Crystal record: MgTi2P2Cl2 (Cm)

This crystal was built from FeTi2P2Cl2 (Cm; itself made from FeTi2S4 by substitution) by replacing Fe by Mg.

The DFT code relaxed the cell in PBEsol, with the DFT code's soft PAW datasets, plane waves to 420 eV, Gaussian smearing of 0.1 eV. A copy was also relaxed with the machine-learned potential PET-OMat-S.

Computing times, on virtual CPUs of a shared Intel Xeon (Granite Rapids) server
Method | k-points | One run
PBEsol | 12×7×12 | 4.1 min on 2 CPUs
r2SCAN | 12×7×12 | 4.3 min on 4 CPUs
PET-OMat-S | n/a | under 1 s on 1 CPU
One run is the wall time to compute the 7-atom cell from scratch, at fixed geometry with those k-points, plus any analysis of its bands, orbitals and charges, which differs between methods.

The cell's proportions changed by 43% as it relaxed. The density of states is a broadened average over interpolated bands, and can be 20% or more from the value at the Fermi level itself. The formation energy's elemental references include orthorhombic P.

{"space_group": "Cm (No. 8)", "abc_angstrom": [13.832, 3.435, 6.009], "angles": [90, 114.03, 90], "sites": [["P", "2a", 0.8794, 0, 0.5296], ["P", "2a", 0.3567, 0, 0.0238], ["Cl", "2a", 0.1252, 0, 0.4601], ["Cl", "2a", 0.6291, 0, 0.9727], ["Ti", "2a", 0.2663, 0, 0.2964], ["Ti", "2a", 0.7565, 0, 0.72], ["Mg", "2a", 0.9867, 0, 0.9973]]}

At 0 K, PET-OMat-S finds it unstable, with imaginary vibration in a supercell of 28 atoms (down to 34i cm⁻¹).

Method | Formation energy (eV/atom) | Volume per atom (Å³) | Bulk modulus (GPa) | Density of states at E_F (states/eV per atom)
PBEsol | −1.001 | 18.62 | n/a | 0.73
PET-OMat-S | −1.026 | 19.68 | 41 | n/a

It has no band gap in PBEsol, and the states at the Fermi level are mainly Ti d.